Relaxed structures: LiCoO2

Hydrostatic pressure was applied to LiCoO2. The atoms and the lattice relaxed at each pressure.

LiCoO2 (R-3m), relaxed in r2SCAN (GPAW):
{"group": "R-3m", "cell": {"a": 2.82, "c": 14.051}, "sites": [["Co", "3b", 0, 0, 0.5], ["Li", "3a", 0, 0, 0], ["O", "6c", 0, 0, 0.2392]]}

LiCoO2 (R-3m), at 5 GPa, relaxed in PBEsol (VASP):
{"group": "R-3m", "cell": {"a": 2.795, "c": 13.581}, "sites": [["Co", "3b", 0, 0, 0.5], ["Li", "3a", 0, 0, 0], ["O", "6c", 0, 0, 0.2402]]}

LiCoO2 (R-3m), at 5 GPa, relaxed in PBE (GPAW):
{"group": "R-3m", "cell": {"a": 2.836, "c": 13.862}, "sites": [["Co", "3b", 0, 0, 0.5], ["Li", "3a", 0, 0, 0], ["O", "6c", 0, 0, 0.24]]}

LiCoO2 (R-3m), at 5 GPa, relaxed in r2SCAN (GPAW):
{"group": "R-3m", "cell": {"a": 2.8, "c": 13.837}, "sites": [["Co", "3b", 0, 0, 0.5], ["Li", "3a", 0, 0, 0], ["O", "6c", 0, 0, 0.2403]]}

LiCoO2 (R-3m), at 10 GPa, relaxed in PBEsol (VASP):
{"group": "R-3m", "cell": {"a": 2.777, "c": 13.394}, "sites": [["Co", "3b", 0, 0, 0.5], ["Li", "3a", 0, 0, 0], ["O", "6c", 0, 0, 0.2412]]}

LiCoO2 (R-3m), at 10 GPa, relaxed in PBE (GPAW):
{"group": "R-3m", "cell": {"a": 2.816, "c": 13.665}, "sites": [["Co", "3b", 0, 0, 0.5], ["Li", "3a", 0, 0, 0], ["O", "6c", 0, 0, 0.241]]}

LiCoO2 (R-3m), at 10 GPa, relaxed in r2SCAN (GPAW):
{"group": "R-3m", "cell": {"a": 2.782, "c": 13.649}, "sites": [["Co", "3b", 0, 0, 0.5], ["Li", "3a", 0, 0, 0], ["O", "6c", 0, 0, 0.2412]]}

LiCoO2 (R-3m), at 15 GPa, relaxed in PBEsol (VASP):
{"group": "R-3m", "cell": {"a": 2.761, "c": 13.228}, "sites": [["Co", "3b", 0, 0, 0.5], ["Li", "3a", 0, 0, 0], ["O", "6c", 0, 0, 0.2421]]}

LiCoO2 (R-3m), at 15 GPa, relaxed in PBE (GPAW):
{"group": "R-3m", "cell": {"a": 2.799, "c": 13.493}, "sites": [["Co", "3b", 0, 0, 0.5], ["Li", "3a", 0, 0, 0], ["O", "6c", 0, 0, 0.2419]]}

LiCoO2 (R-3m), at 15 GPa, relaxed in r2SCAN (GPAW):
{"group": "R-3m", "cell": {"a": 2.766, "c": 13.484}, "sites": [["Co", "3b", 0, 0, 0.5], ["Li", "3a", 0, 0, 0], ["O", "6c", 0, 0, 0.2421]]}
